Relaxed structures: MnFe3

One point defect at a time was put into MnFe3: Fe-on-Mn antisite; Fe vacancy (next to 4 Fe and 4 Mn). The perfect cell has 32 atoms. Its lattice was held, and the atoms relaxed.

A neutral Fe-on-Mn antisite in MnFe3 (P4/mmm), 32-atom cell, spin-polarized, relaxed in PBEsol:
{"group": "I4/mmm", "cell": {"a": 7.824, "c": 11.24}, "sites": [["Fe", "2a", 0, 0, 0], ["Fe", "4d", 0, 0.5, 0.25], ["Fe", "4e", 0, 0, 0.2498], ["Fe", "8f", 0.25, 0.25, 0.25], ["Fe", "16n", 0, 0.2499, 0.3756], ["Fe", "16n", 0, 0.2503, 0.1239], ["Mn", "2b", 0, 0, 0.5], ["Mn", "4c", 0, 0.5, 0], ["Mn", "8h", 0.2486, 0.2486, 0.5]]}

A neutral Fe vacancy (next to 4 Fe and 4 Mn) in MnFe3 (P4/mmm), 32-atom cell, spin-polarized, relaxed in PBEsol:
{"group": "I4mm", "cell": {"a": 7.824, "c": 11.24}, "sites": [["Fe", "2a", 0, 0, 0.1262], ["Fe", "2a", 0, 0, 0.6275], ["Fe", "2a", 0, 0, 0.8746], ["Fe", "4b", 0, 0.5, 0.1274], ["Fe", "4b", 0, 0.5, 0.3743], ["Fe", "8c", 0.2497, 0.2497, 0.8737], ["Fe", "8c", 0.2497, 0.2497, 0.1257], ["Fe", "8d", 0, 0.2438, 0.4967], ["Fe", "8d", 0, 0.2513, 0.0004], ["Mn", "8d", 0, 0.2432, 0.2528], ["Mn", "8d", 0, 0.2509, 0.7492]]}
